Computed properties of Ti3Pd4NiSi8 (Pm)

The starting structure is that of TiSi (Pnma), with 1/2 of the Ti replaced by Pd and 1/8 of the Ti replaced by Ni in one ordered arrangement.

PBE: plane-wave DFT (VASP), gave the structure
PET-OMat-S: machine-learned potential, relaxed for itself
LAK: meta-GGA DFT (VASP), at the PBE geometry

Computing times, on virtual CPUs of a shared server
Method | k-points | One run
PBE (VASP) | 7×9×3 | 3.7 min on 4 CPUs
LAK (VASP) | 7×9×3 | 5.6 min on 12 CPUs
PET-OMat-S | n/a | under 1 s on 1 CPU
One run is the wall time to compute the 16-atom cell from scratch, at fixed geometry with those k-points, plus any analysis of its bands, orbitals and charges, which differs between methods.

The density of states is a broadened average over interpolated bands, and can be 20% or more from the value at the Fermi level itself. The properties listed below are for a state with no moment on Ni. The k-mesh alone can make changes of about 3% in the density of states, so its trend here is hardly resolved.

Property | PBE | PET-OMat-S | LAK
Formation energy (eV/atom) | −0.449 | −0.444 | n/a
Volume per atom (Å³) | 14.66 | 14.64 | n/a
Bulk modulus (GPa) | n/a | 141 | n/a
Density of states within 0.4 eV of E_F (states/eV per atom) | 0.43 | n/a | 0.38

It has no band gap in PBE, and the states at the Fermi level are mainly Ti d and Pd d.

At 0 K, PET-OMat-S finds no imaginary vibration in a supercell of 64 atoms.

The crystal is monoclinic (Pm). Its primitive cell in POSCAR format:
Ti3Pd4NiSi8
1.0
4.9267 0 0.0023
0 3.5824 0
-1.8829 0 13.2873
Si Ti Ni Pd
8 3 1 4
Direct
0.843 0.5 0.278
0.0983 0 0.2145
0.3821 0 0.4824
0.572 0.5 0.0172
0.9342 0.5 0.8028
0.2081 0 0.7284
0.2834 0 0.9396
0.6807 0.5 0.5301
0.3675 0.5 0.34
0.5703 0 0.1521
0.6914 0 0.6767
0.4302 0.5 0.8309
0.8882 0 0.4169
0.0825 0.5 0.0802
0.8013 0 0.9247
0.1667 0.5 0.5857